Crystal record: Ta2MoSi2C5 (P3m1)

The starting structure is that of SiC (P3m1), with 2/5 of the Si replaced by Ta and 1/5 of the Si replaced by Mo in one ordered arrangement.

How was it computed?
r2SCAN: meta-GGA DFT (our DFT code), gave the structure
PBEsol: plane-wave DFT (our DFT code), relaxed for itself
PET-MAD-S 1.6: machine-learned potential, relaxed for itself
HSE12: hybrid DFT (our DFT code), relaxed for itself

Computing times, on virtual CPUs of a shared AMD EPYC server
Method | k-points | One run
r2SCAN (our DFT code) | 11×11×2 | 33 s on 1 CPU
r2SCAN (VASP) | 11×11×2 | not given
PBEsol (our DFT code) | 11×11×2 | 24 s on 1 CPU
v2-sregTM (VASP) | 11×11×2 | not given
TPSS (VASP) | 11×11×2 | not given
HSE12 (our DFT code) | 10×10×2 | 98 s on 2 CPUs
HSE06 (our DFT code) | 10×10×2 | 81 s on 2 CPUs
PET-MAD-S 1.6 | n/a | under 1 s on 1 CPU
PBEsol+DMFT (w2dynamics) | 12×12×2 | not given
One run is the wall time to compute the 10-atom cell from scratch, at fixed geometry with those k-points, plus any analysis of its bands, orbitals and charges, which differs between methods. DMFT's k-points and times are for primitive cells, which can have fewer atoms, and one run covers its bands and all the iterations of its loop.

The formation energy's elemental references include diamond-cubic C. HSE12 tends to make a metal's bands too wide and its moments too large, so a GGA is often nearer to measurement. HSE12 is a refit of the screened hybrid HSE06, with more exact exchange. The density of states is a broadened average over interpolated bands, and can be 20% or more from the value at the Fermi level itself. The k-mesh alone can make changes of about 3% in the density of states, so its trend here is hardly resolved.

Where are the atoms?
The crystal is trigonal (P3m1). Its primitive cell in POSCAR format:
Ta2MoSi2C5
1.0
3.2136 0 0
-1.6068 2.7831 0
0 0 13.8026
C Si Mo Ta
5 2 1 2
Direct
0.3333 0.6667 0.9564
0 0 0.343
0.6667 0.3333 0.1365
0.3333 0.6667 0.567
0.6667 0.3333 0.7426
0.6667 0.3333 0.9994
0.6667 0.3333 0.5982
0 0 0.1987
0.3333 0.6667 0.4063
0.3333 0.6667 0.8019

What does the calculation predict?
Formation energy (eV/atom): r2SCAN gives 0.067, PBEsol gives 0.166, PET-MAD-S 1.6 gives 0.046
Bulk modulus (GPa): PBEsol gives 214, PET-MAD-S 1.6 gives 209
Density of states within 0.4 eV of E_F (states/eV per atom): r2SCAN gives 0.41, PBEsol gives 0.43, HSE12 gives 0.29
Shear modulus (GPa): PBEsol gives 81, PET-MAD-S 1.6 gives 88

What is known of its stability?
At 0 K, PBEsol finds no imaginary vibration at the zone centre. In r2SCAN it is unstable against its elements.